Crystal record: BaRhPO6 (P312)

BaRhPO6 was modelled from BaRhSbO6 (P312) by replacing Sb by P.

Structure relaxed by HSE06 in our DFT code. Also run on that structure: LDA+SOC (VASP). Relaxed separately: r2SCAN (our DFT code).

Computing times, on virtual CPUs of a shared AMD EPYC server
Method | k-points | One run
HSE06 (our DFT code) | 5×5×4 | 78 s on 2 CPUs
r2SCAN (our DFT code) | 5×5×4 | 46 s on 1 CPU
LDA+SOC (VASP) | 5×5×4 | not given
mBJ (VASP) | 5×5×4 | not given
HISS (our DFT code) | 3×3×3 | 74 s on 1 CPU
PBEsol+DMFT (w2dynamics) | 8×8×6 | not given
One run is the wall time to compute the 9-atom cell from scratch, at fixed geometry with those k-points, plus any analysis of its bands, orbitals and charges, which differs between methods. Semilocal runs correct the energies, forces and stresses of HISS (our DFT code) for a coarse k-mesh, and a single run's time leaves them out. DMFT's k-points and times are for primitive cells, which can have fewer atoms, and one run covers its bands and all the iterations of its loop.

The formation energy's elemental references include orthorhombic P. Bulk BaRhPO6 was computed with parallel spins. At its relaxed geometry under PBEsol, the lower of two antiparallel starts ends within 15 meV per magnetic atom, so the true order is left open.

data_BaRhPO6
_symmetry_space_group_name_H-M 'P312'
_symmetry_Int_Tables_number 149
_cell_length_a 4.903
_cell_length_b 4.903
_cell_length_c 5.738
_cell_angle_alpha 90
_cell_angle_beta 90
_cell_angle_gamma 120
loop_
_atom_site_label
_atom_site_fract_x
_atom_site_fract_y
_atom_site_fract_z
O1 0.4049 0.0344 0.326
Rh1 0.3333 0.6667 0.5
P1 0.6667 0.3333 0.5
Ba1 0 0 0

Ba has 6 O at 2.67 Å; P has 6 O at 1.71 Å; Rh has 6 O at 1.93 Å.

Property | Method and value
Band gap (eV) | HSE06 gives 1.36, r2SCAN gives 0.15, LDA+SOC gives 0.00
Formation energy (eV/atom) | HSE06 gives −1.766, r2SCAN gives −1.900
Spin moment per atom (μB) | HSE06 gives 0.22, r2SCAN gives 0.22, LDA+SOC gives 0.00
Volume per atom (Å³) | HSE06 gives 13.27, r2SCAN gives 13.43

The hybrid HISS in our DFT code disagrees on the band gap, giving 2.17 eV. Dynamical mean-field theory (PBEsol+DMFT in w2dynamics; U = 4.5 eV and J = 0.67 eV on Rh d; a static U of 8 eV on O p and 2 eV on P p) describes the paramagnet at 600 K. Such results depend on U and J, and some true Mott insulators stay metals. The paramagnet is a bad metal, in which d electrons of Rh scatter too strongly to form quasiparticles, so it has no mass enhancement. It has unscreened d moments of up to 1.2 μB.

At 0 K, HSE06 finds no imaginary vibration at the zone centre.